Computed properties of YLaRu2Sn2 (P4mm)

This crystal was derived from CaLaRu2Sn2 (P4mm) by replacing Ca by Y.

Method
The geometry is from r2SCAN (our DFT code, 500 eV cutoff) under symmetry constraints. Values from PBEsol (our DFT code) follow a separate relaxation.

Computing times, on virtual CPUs of a shared AMD EPYC server
Method | k-points | One run
r2SCAN (our DFT code) | 8×8×5 | 52 s on 1 CPU
PBEsol (our DFT code) | 8×8×5 | 33 s on 1 CPU
mBEEF (VASP) | 8×8×5 | not given
r2SCAN+SOC (our DFT code) | 8×8×5 | 83 s on 2 CPUs
HSE06 (our DFT code) | 7×7×4 | 62 s on 4 CPUs
PBEsol+DMFT (w2dynamics) | 8×8×6 | not given
One run is the wall time to compute the 6-atom cell from scratch, at fixed geometry with those k-points, plus any analysis of its bands, orbitals and charges, which differs between methods. DMFT's k-points and times are for primitive cells, which can have fewer atoms, and one run covers its bands and all the iterations of its loop.

The plasma energy is the unscreened one, from the bands' slopes on the Fermi surface, which was sampled on a fine grid of its own, and not on the k-mesh. It is not the plasmon's energy, which is shifted by transitions between bands. Among metals that have been measured, Drude fits to optical data mostly come within 10% of such values for simple and noble metals. They are up to about 40% lower for transition metals and their compounds, and lower still for strongly correlated ones. The mean over directions is a root mean square. The resistivity is only the part that phonons cause in a perfect, ordered crystal, by the Boltzmann equation with harmonic phonons and no thermal expansion. In tests, half of 74 compounds measured 1.1 to 2 times r2SCAN's value, or 1.2 to 2.1 times PBEsol's, in part from their defects. A quarter measured more, carbides often several times as much, and a few about a third less than was computed. The mean over directions is the inverse of the mean conductivity, and is near a polycrystal's value.

Structure
The crystal is tetragonal (P4mm). Its primitive cell in POSCAR format:
YLaRu2Sn2
1.0
4.5631 0 0
0 4.5631 0
0 0 6.9538
Y Ru Sn La
1 2 2 1
Direct
0 0 0.9782
0.5 0 0.708
0 0.5 0.708
0 0 0.4969
0.5 0.5 0.915
0.5 0.5 0.4031

Properties
Formation energy (eV/atom): r2SCAN gives −0.613, PBEsol gives −0.548
Volume per atom (Å³): r2SCAN gives 24.13, PBEsol gives 23.33
Resistivity from phonons at 300 K (mean over directions), in μΩ cm: r2SCAN gives 60.0, PBEsol gives 64.5
Drude plasma energy (mean over directions), in eV: r2SCAN gives 2.70, PBEsol gives 2.66

It has no band gap in r2SCAN. It has none in HSE06 either. Dynamical mean-field theory (PBEsol+DMFT in w2dynamics; U = 4.7 eV and J = 0.62 eV on Ru d; no 4f states) describes the paramagnet at 600 K. Such results depend on U and J. The paramagnet is a Fermi liquid. It has a mass enhancement of 1.1 and no large unscreened d moment.

Stability
At 0 K, r2SCAN finds no imaginary vibration in a supercell of 108 atoms.